Relaxed structures: K3NiO2

One point defect at a time was put into K3NiO2: K vacancy (12-fold site); O interstitial. The perfect cell has 24 atoms. Its lattice was held, and the atoms relaxed.

A neutral K vacancy (12-fold site) in K3NiO2 (P42/mnm), 24-atom cell, spin-polarized, relaxed in r2SCAN:
{"group": "Immm", "cell": {"a": 8.553, "b": 8.553, "c": 13.803}, "sites": [["K", "2d", 0, 0.5, 0], ["K", "4i", 0, 0, 0.2585], ["K", "16o", 0.2388, 0.2694, 0.3787], ["Ni", "2a", 0, 0, 0], ["Ni", "2c", 0, 0, 0.5], ["Ni", "4j", 0, 0.5, 0.2377], ["O", "4g", 0, 0.2027, 0], ["O", "4h", 0, 0.2, 0.5], ["O", "8m", 0.2038, 0.5, 0.237]]}

A neutral K vacancy (12-fold site) in K3NiO2 (P42/mnm), 24-atom cell, spin-polarized, relaxed in PBEsol:
{"group": "Imm2", "cell": {"a": 8.487, "b": 13.822, "c": 8.487}, "sites": [["K", "2b", 0, 0.5, 0.9993], ["K", "4d", 0, 0.2398, 0.4996], ["K", "8e", 0.2378, 0.1209, 0.2294], ["K", "8e", 0.2378, 0.1209, 0.7694], ["Ni", "2a", 0, 0, 0.4994], ["Ni", "2b", 0, 0.5, 0.4994], ["Ni", "4d", 0, 0.2629, 0.9993], ["O", "2a", 0, 0, 0.2974], ["O", "2a", 0, 0, 0.7014], ["O", "2b", 0, 0.5, 0.2963], ["O", "2b", 0, 0.5, 0.7024], ["O", "8e", 0.2041, 0.2624, 0.9993]]}

A neutral O interstitial in K3NiO2 (P42/mnm), 24-atom cell, spin-polarized, relaxed in r2SCAN:
25
Lattice="-6.0476 6.0476 0 -6.0476 -6.0476 0 6.0476 0 6.9017" pbc="T T T"
K -0.011 -0.011 0.085
O -4.268 1.78 0.072
Ni -3.043 3.004 0.138
O -7.866 -1.819 0.216
K -6.001 -3.013 1.713
K -9.06 0.046 1.713
K -2.964 -0.132 1.835
K -6.179 3.084 1.835
K -3.178 -3.178 3.486
O -1.452 -1.452 3.483
O -4.892 -1.268 3.484
O 1.441 -0.977 3.492
Ni -0.173 -0.173 3.483
Ni -6.08 -0.032 3.482
O -7.315 1.155 3.484
O -0.977 1.441 3.492
K -2.916 3.131 3.487
K -0.131 -2.961 5.133
K -2.961 -0.131 5.133
K 3.039 0.049 5.259
K 0.049 3.039 5.259
Ni -3.045 3.003 6.833
O -1.82 4.228 6.755
K -0.01 -0.01 6.878
O -4.269 1.778 6.899

A neutral O interstitial in K3NiO2 (P42/mnm), 24-atom cell, spin-polarized, relaxed in PBEsol:
25
Lattice="-6.0013 6.0013 0 -6.0013 -6.0013 0 6.0013 0 6.9112" pbc="T T T"
O -4.239 -4.239 0.01
K -0.007 -0.007 0.09
O -4.239 1.762 0.058
Ni -3.02 2.981 0.132
O -7.802 -1.8 0.198
K -5.964 -2.978 1.726
K -8.979 0.037 1.726
K -2.942 -0.136 1.846
K -6.137 3.059 1.846
K -3.147 -3.147 3.491
O -1.433 -1.433 3.49
O -4.842 -1.263 3.49
O 1.438 -0.976 3.49
Ni -0.155 -0.155 3.491
Ni -6.034 -0.032 3.49
O -7.264 1.159 3.49
O -0.976 1.438 3.49
K -2.927 3.074 3.49
K -0.136 -2.942 5.134
K -2.942 -0.136 5.134
K 3.023 0.037 5.254
K 0.037 3.023 5.254
Ni -3.021 2.981 6.848
O -1.8 4.201 6.782
K -0.007 -0.007 6.892
